Cubic Pa4S7O from first principles

This crystal was modelled from PaO2 (Fm-3m) by replacing 87.5% of the O by S in an ordered pattern.

Structure relaxed by PBEsol in our DFT code. Also run on that structure: LDA (VASP). Relaxed separately: the machine-learned potential MACE-MPA-0.

Computing times, on virtual CPUs of a shared Intel Xeon (Granite Rapids) server
Method | k-points | One run
PBEsol (our DFT code) | 6×6×6 | 3.3 min on 1 CPU
LDA (VASP) | 6×6×6 | not given
HSE06 (our DFT code) | 3×3×3 | 1.7 min on 8 CPUs
MACE-MPA-0 | n/a | under 1 s on 1 CPU
One run is the wall time to compute the 12-atom cell from scratch, at fixed geometry with those k-points, plus any analysis of its bands, orbitals and charges, which differs between methods.

A machine-learned potential finds that this structure, once disturbed, distorts and gains at least 103 meV per atom. The formation energy's elemental references include the S8 molecule. The density of states is a broadened average over interpolated bands, and can be 20% or more from the value at the Fermi level itself. Bulk Pa4S7O was computed with parallel spins. At its relaxed geometry under PBEsol, the lower of two antiparallel starts ends about 20 meV per magnetic atom higher, and no other order was tried.

Formation energy (eV/atom): PBEsol gives −1.778, MACE-MPA-0 gives −1.765
Spin moment per atom (μB): PBEsol gives 0.32, LDA gives 0.25
Volume per atom (Å³): PBEsol gives 20.76, MACE-MPA-0 gives 21.89
Density of states within 0.4 eV of E_F (states/eV per atom): PBEsol gives 1.75, LDA gives 1.83

It has no band gap in PBEsol, and the states at the Fermi level are mainly Pa f.

At 0 K, PBEsol finds it unstable, with imaginary vibration at the zone centre (down to 103i cm⁻¹).

The crystal is cubic (P-43m). Its primitive cell in extended XYZ format, in Å:
12
Lattice="6.2924 0 0 0 -6.2924 0 0 0 -6.2924" pbc="T T T"
S 4.719 -1.573 -1.573
S 4.719 -4.719 -4.719
S 1.573 -1.573 -4.719
S 1.573 -4.719 -1.573
S 1.573 -4.719 -4.719
S 1.573 -1.573 -1.573
S 4.719 -1.573 -4.719
O 4.719 -4.719 -1.573
Pa 6.211 -6.211 -0.081
Pa 6.211 -3.227 -3.065
Pa 3.227 -6.211 -3.065
Pa 3.227 -3.227 -0.081